SnGeGaSb3Te8 (Pm)

This crystal was built from Ge2BiSb3Te8 (Pm; itself made from GeSb2Te4 by substitution) by replacing 50% of the Ge by Sn in an ordered pattern, then replacing Bi by Ga.

The geometry is from r2SCAN (VASP, 500 eV cutoff) under symmetry constraints. Values from PBE (GPAW) and the machine-learned potential PET-OMat-S follow a separate relaxation.

Computing times, on virtual CPUs of a shared server
Method | k-points | One run
r2SCAN (VASP) | 4×7×2 | not given
PBE (GPAW) | 4×7×2 | 3.7 min on 8 CPUs
HSE06 (VASP) | 2×4×1 | not given
PET-OMat-S | n/a | under 1 s on 1 CPU
One run is the wall time to compute the 14-atom cell from scratch, at fixed geometry with those k-points, plus any analysis of its bands, orbitals and charges, which differs between methods.

The density of states is a broadened average over interpolated bands, and can be 20% or more from the value at the Fermi level itself.

data_SnGeGaSb3Te8
_symmetry_space_group_name_H-M 'Pm'
_symmetry_Int_Tables_number 6
_cell_length_a 7.248
_cell_length_b 4.189
_cell_length_c 14.553
_cell_angle_alpha 90
_cell_angle_beta 99.56
_cell_angle_gamma 90
loop_
_atom_site_label
_atom_site_fract_x
_atom_site_fract_y
_atom_site_fract_z
Sn1 0.0126 0 0.0163
Ge1 0.5083 0.5 0.9999
Sb1 0.1077 0 0.419
Sb2 0.6675 0.5 0.427
Sb3 0.3392 0.5 0.5568
Te1 0.435 0 0.3213
Te2 0.5623 0 0.6696
Te3 0.3135 0 0.8982
Te4 0.7087 0 0.1404
Te5 0.9177 0.5 0.2788
Te6 0.0482 0.5 0.67
Te7 0.8013 0.5 0.8957
Te8 0.2207 0.5 0.1386
Ga1 0.8572 0 0.5686

Property | r2SCAN | PBE | PET-OMat-S
Formation energy (eV/atom) | −0.051 | −0.056 | −0.060
Volume per atom (Å³) | 31.12 | 30.66 | 30.90
Density of states within 0.4 eV of E_F (states/eV per atom) | 0.31 | 0.39 | n/a

It has no band gap in r2SCAN.

At 0 K, PET-OMat-S finds almost no stiffness against one strain.